Relaxed structures: NbMoS4

Sheets with different numbers of (100) layers were taken from layered NbMoS4, stacked as in the bulk. Indices refer to the conventional cell of the ordered crystal (Cm). On the hexagonal axes of the simpler crystal in which Nb and Mo aren't told apart, (100) is of the type {0001}. Each sheet stands free in vacuum, and its atoms and in-plane lattice relaxed.

A sheet of NbMoS4 (Cm), 1 layer, relaxed in rVV10:
6
Lattice="5.7347 0 0 0 3.3083 0 0 0 16.154" pbc="T T F"
S 3.848 0 6.499
S 0.927 1.654 6.528
Mo 5.719 0 8.076
Nb 2.893 1.654 8.076
S 0.927 1.654 9.623
S 3.848 0 9.653

A sheet of NbMoS4 (Cm), 2 layers, relaxed in rVV10:
12
Lattice="5.7333 0 0 0 3.3066 0 0 0 22.2059" pbc="T T F"
S 3.85 0 6.486
S 0.925 1.653 6.519
Mo 5.718 0 8.073
Nb 2.892 1.653 8.064
S 3.846 0 9.641
S 0.931 1.653 9.615
S 5.703 0 12.59
S 2.884 1.653 12.563
Nb 1.932 0 14.138
Mo 4.757 1.653 14.13
S 5.698 0 15.685
S 2.889 1.653 15.719
